Relaxed structures: Ga2AlN3

Biaxial strain was applied to Ga2AlN3 in the (001) plane. Positive strain is tensile. Indices refer to the conventional cell of the ordered crystal (Cmc21). On the hexagonal axes of the simpler crystal in which Al and Ga aren't told apart, (001) is of the type {0001}. The atoms and the rest of the lattice relaxed, so that the only stress is the imposed one.

Ga2AlN3 (Cmc21), -0.8% biaxial strain in the (001) plane, relaxed in PBEsol (VASP):
{"group": "Cmc2_1", "cell": {"a": 3.133, "b": 16.264, "c": 5.147}, "sites": [["Al", "4a", 0, 0.1108, 0.5011], ["Ga", "4a", 0, 0.2224, 0.0002], ["Ga", "4a", 0, 0.4447, 0.4995], ["N", "4a", 0, 0.1109, 0.1328], ["N", "4a", 0, 0.2197, 0.622], ["N", "4a", 0, 0.4421, 0.1193]]}

Ga2AlN3 (Cmc21), -1.6% biaxial strain in the (001) plane, relaxed in PBEsol (VASP):
{"group": "Cmc2_1", "cell": {"a": 3.108, "b": 16.133, "c": 5.167}, "sites": [["Al", "4a", 0, 0.1108, 0.9998], ["Ga", "4a", 0, 0.2224, 0.5009], ["Ga", "4a", 0, 0.4447, 0.0017], ["N", "4a", 0, 0.1109, 0.3661], ["N", "4a", 0, 0.2197, 0.8768], ["N", "4a", 0, 0.4421, 0.3797]]}

Ga2AlN3 (Cmc21), -2.4% biaxial strain in the (001) plane, relaxed in PBEsol (VASP):
{"group": "Cmc2_1", "cell": {"a": 3.082, "b": 16.002, "c": 5.188}, "sites": [["Al", "4a", 0, 0.1108, 0.0008], ["Ga", "4a", 0, 0.2224, 0.502], ["Ga", "4a", 0, 0.4447, 0.0029], ["N", "4a", 0, 0.1109, 0.3649], ["N", "4a", 0, 0.2197, 0.8757], ["N", "4a", 0, 0.4421, 0.3787]]}

Ga2AlN3 (Cmc21), -2.4% biaxial strain in the (001) plane, other dimensions held, relaxed in PBEsol (VASP):
{"group": "Cmc2_1", "cell": {"a": 3.082, "b": 16.002, "c": 5.127}, "sites": [["Al", "4a", 0, 0.1108, 0.9999], ["Ga", "4a", 0, 0.2224, 0.5011], ["Ga", "4a", 0, 0.4447, 0.002], ["N", "4a", 0, 0.1109, 0.3658], ["N", "4a", 0, 0.2197, 0.8767], ["N", "4a", 0, 0.4421, 0.3796]]}
